Crystal record: InNbS3 (P21/m)

InNbS3 was modelled from AuNbS3 (P21/m) by replacing Au by In.

How was it computed?
We optimised the atoms and lattice with plane-wave r2SCAN+D3(BJ) in VASP, keeping the symmetry.

Computing times, on virtual CPUs of a shared Intel Xeon server
Method | k-points | One run
r2SCAN+D3(BJ) (VASP) | 5×10×4 | not given
MS0 (VASP) | 5×10×4 | not given
r2SCAN+rVV10 (VASP) | 5×10×4 | not given
HSE06+D3(BJ) (VASP) | 6×10×4 | not given
HSE12 (VASP) | 3×6×2 | not given
PBEsol+DMFT (w2dynamics) | 10×6×4 | 16 min on 8 CPUs
One run is the wall time to compute the 10-atom cell from scratch, at fixed geometry with those k-points, plus any analysis of its bands, orbitals and charges, which differs between methods. HSE06+D3(BJ) (VASP) takes its exact exchange from every second k-point along each axis. DMFT's k-points and times are for primitive cells, which can have fewer atoms, and one run covers its bands and all the iterations of its loop.

The cell's proportions changed by 60% as it relaxed. The formation energy's elemental references include the S8 molecule. Optical values are for the mean permittivity over polarisations, from direct transitions, broadened by 0.1 eV or more, and lack excitons, local fields and phonons. They have a k-mesh of their own (8×14×6), which can leave them a few per cent off. Free electrons have Gaussian fillings of 0.2 eV here, and an assumed damping of 0.1 eV. In tests on known metals, the reflectance of orange or red light was typically 5 points off, but up to 30 in coloured ones such as copper and gold. In tests on known crystals, the index and extinction at 193 nm were typically 0.1 off, and at times 0.6. The density of states is a broadened average over interpolated bands, and can be 20% or more from the value at the Fermi level itself.

What does the calculation predict?
Property | r2SCAN+D3(BJ)
Formation energy (eV/atom) | −0.914
Volume per atom (Å³) | 19.59
Reflectance at 589 nm (%) | 41.3
Refractive index at 589 nm | 3.70
Extinction coefficient at 193 nm | 2.32
Density of states at E_F (states/eV per atom) | 0.20

It has no band gap in r2SCAN+D3(BJ), and the states at the Fermi level are mainly Nb d and S p. It has none in HSE06+D3(BJ) either. Dynamical mean-field theory (PBEsol+DMFT in w2dynamics; U = 3 eV and J = 0.48 eV on Nb d; a static U of 3 eV on S p) describes the paramagnet at 600 K. Such results depend on U and J, and some true Mott insulators stay metals. The paramagnet is a Fermi liquid. It has a mass enhancement of 1.0 and no large unscreened d moment.

Where are the atoms?
The crystal is monoclinic (P21/m). Its primitive cell in JSON:
{"lattice_angstrom": [[8.954, 0.0, -0.6746], [0.0, 3.3521, 0.0], [-3.6481, 0.0, 6.8004]], "species": ["S", "S", "S", "S", "S", "S", "Nb", "Nb", "In", "In"], "fractional": [[0.3588, 0.75, 0.3365], [0.6412, 0.25, 0.6635], [0.3613, 0.75, 0.9867], [0.6387, 0.25, 0.0133], [0.7872, 0.75, 0.4245], [0.2128, 0.25, 0.5755], [0.4642, 0.75, 0.7264], [0.5358, 0.25, 0.2736], [0.9807, 0.75, 0.2074], [0.0193, 0.25, 0.7926]]}